RuSbAs (P21/c)

RuSbAs was built from IrSbAs (P21/c) by replacing Ir by Ru.

r2SCAN: meta-GGA DFT (VASP), gave the structure
PBEsol: plane-wave DFT (VASP), relaxed for itself

Computing times, on virtual CPUs of a shared Intel Xeon server
Method | k-points | One run
r2SCAN (VASP) | 6×6×6 | not given
PBEsol (VASP) | 6×6×6 | not given
HSE06 (VASP) | 3×3×3 | not given
HSE03 (VASP) | 3×3×3 | not given
PBEsol+DMFT (w2dynamics) | 6×6×6 | 13 min on 8 CPUs
One run is the wall time to compute the 12-atom cell from scratch, at fixed geometry with those k-points, plus any analysis of its bands, orbitals and charges, which differs between methods. DMFT's k-points and times are for primitive cells, which can have fewer atoms, and one run covers its bands and all the iterations of its loop.

The thermal expansion is from quasi-harmonic theory to first order, for the perfect crystal. Against 74 measured crystals, r2SCAN's mean coefficient was typically 10% off, and one time in ten 30% or more. PBEsol's was no worse, at 9% and 21%. The phonons were computed in supercells, with k-meshes of their own and a smearing of 0.3 eV. The learned potential's expansion is only a rough guide: typically 10% off PBEsol's, and at times a third or more. A metal's electrons add a small part, which the learned potential leaves out. The heat capacity is that of harmonic phonons and any free electrons at the static lattice, with the work of expansion. Against 65 measured crystals, the heat capacity in r2SCAN or PBEsol was typically 1.5% off, and one time in ten 5% or more.

The crystal is monoclinic (P21/c). Its primitive cell in POSCAR format:
RuSbAs
1.0
6.3733 0 0.0586
0 6.35 0
-2.5451 0 5.8666
As Sb Ru
4 4 4
Direct
0.1499 0.6448 0.3268
0.8501 0.3552 0.6732
0.8501 0.1448 0.1732
0.1499 0.8552 0.8268
0.3585 0.1269 0.6359
0.6415 0.8731 0.3641
0.6415 0.6269 0.8641
0.3585 0.3731 0.1359
0.2089 0.5066 0.6948
0.7911 0.4934 0.3052
0.7911 0.0066 0.8052
0.2089 0.9934 0.1948

At 0 K, r2SCAN finds no imaginary vibration at the zone centre.

Property | Method and value
Formation energy (eV/atom) | r2SCAN gives −0.276, PBEsol gives −0.248
Volume per atom (Å³) | r2SCAN gives 19.86, PBEsol gives 19.46
Mean linear thermal expansion coefficient at 300 K (10⁻⁶/K) | r2SCAN gives 7.70, PBEsol gives 7.22
Heat capacity at constant pressure at 300 K (J/(K·mol of atoms)) | r2SCAN gives 24.3, PBEsol gives 24.3

It has no band gap in r2SCAN, and the states at the Fermi level are mainly Ru d. Dynamical mean-field theory (PBEsol+DMFT in w2dynamics; U = 4.7 eV and J = 0.62 eV on Ru d; a static U of 2 eV on As p and 2 eV on Sb p) describes the paramagnet at 600 K. Such results depend on U and J, and some true Mott insulators stay metals. The paramagnet is a Fermi liquid. It has a mass enhancement of 1.1 and no large unscreened d moment.